Crystal record: La2RuFeSi4 (Amm2)

The starting structure is a calculated one from the Open Quantum Materials Database.

How was it computed?
Structure relaxed by r2SCAN in the program VASP. Also run on that structure: RPA@r2SCAN (VASP). Relaxed separately: PBEsol (VASP) and the machine-learned potential PET-OMat-S.

Computing times, on virtual CPUs of a shared Intel Xeon server
Method | k-points | One run
r2SCAN (VASP) | 9×9×9 | not given
PBEsol (VASP) | 9×9×9 | not given
RPA@r2SCAN (VASP) | n/a | not given
PET-OMat-S | n/a | under 1 s on 1 CPU
PBEsol+DMFT (w2dynamics) | 8×8×8 | 14 min on 8 CPUs
One run is the wall time to compute the 8-atom cell from scratch, at fixed geometry with those k-points, plus any analysis of its bands, orbitals and charges, which differs between methods. The RPA's time for a cell covers about twenty starts of its program, on the primitive cell and several k-meshes, which count as one run. DMFT's k-points and times are for primitive cells, which can have fewer atoms, and one run covers its bands and all the iterations of its loop.

The properties listed below are for a state with no moment on Fe. The RPA's numerical error is about 5 meV per atom in a crystal with a clear gap and 15 in one without, or at times three times that, so it doesn't resolve smaller differences. Its formation energies count from magnetic elements whose own energies can be 0.1 to 0.2 eV per atom off. The density of states is a broadened average over interpolated bands, and can be 20% or more from the value at the Fermi level itself.

Where are the atoms?
The crystal is orthorhombic (Amm2). Its primitive cell in extended XYZ format, in Å:
8
Lattice="-4.1048 0 0 0 4.2454 0 0 -2.1227 -8.5507" pbc="T T T"
Si 0 2.123 -2.429
Si 0 2.123 -5.015
Si -2.052 0 -7.114
Si -2.052 2.123 -1.164
Fe 0 0 -6.072
Ru -2.052 2.123 -6.079
La 0 2.123 -8.532
La -2.052 0 -3.619

What does the calculation predict?
Method | Formation energy (eV/atom) | Volume per atom (Å³) | Bulk modulus (GPa) | Density of states at E_F (states/eV per atom)
r2SCAN | −0.708 | 18.63 | n/a | 0.48
PBEsol | −0.778 | 18.12 | n/a | 0.57
RPA@r2SCAN | −0.678 | n/a | n/a | n/a
PET-OMat-S | −0.721 | 18.66 | 105 | n/a

It has no band gap in r2SCAN. Dynamical mean-field theory (PBEsol+DMFT in w2dynamics; U = 6.6 eV and J = 0.82 eV on Fe d; U = 4.7 eV and J = 0.62 eV on Ru d; no 4f states) describes the paramagnet at 600 K. Such results depend on U and J. The paramagnet is a Fermi liquid. It has a mass enhancement of 1.2 and no large unscreened d moment.

What is known of its stability?
At 0 K, PET-OMat-S finds no imaginary vibration in a supercell of 32 atoms.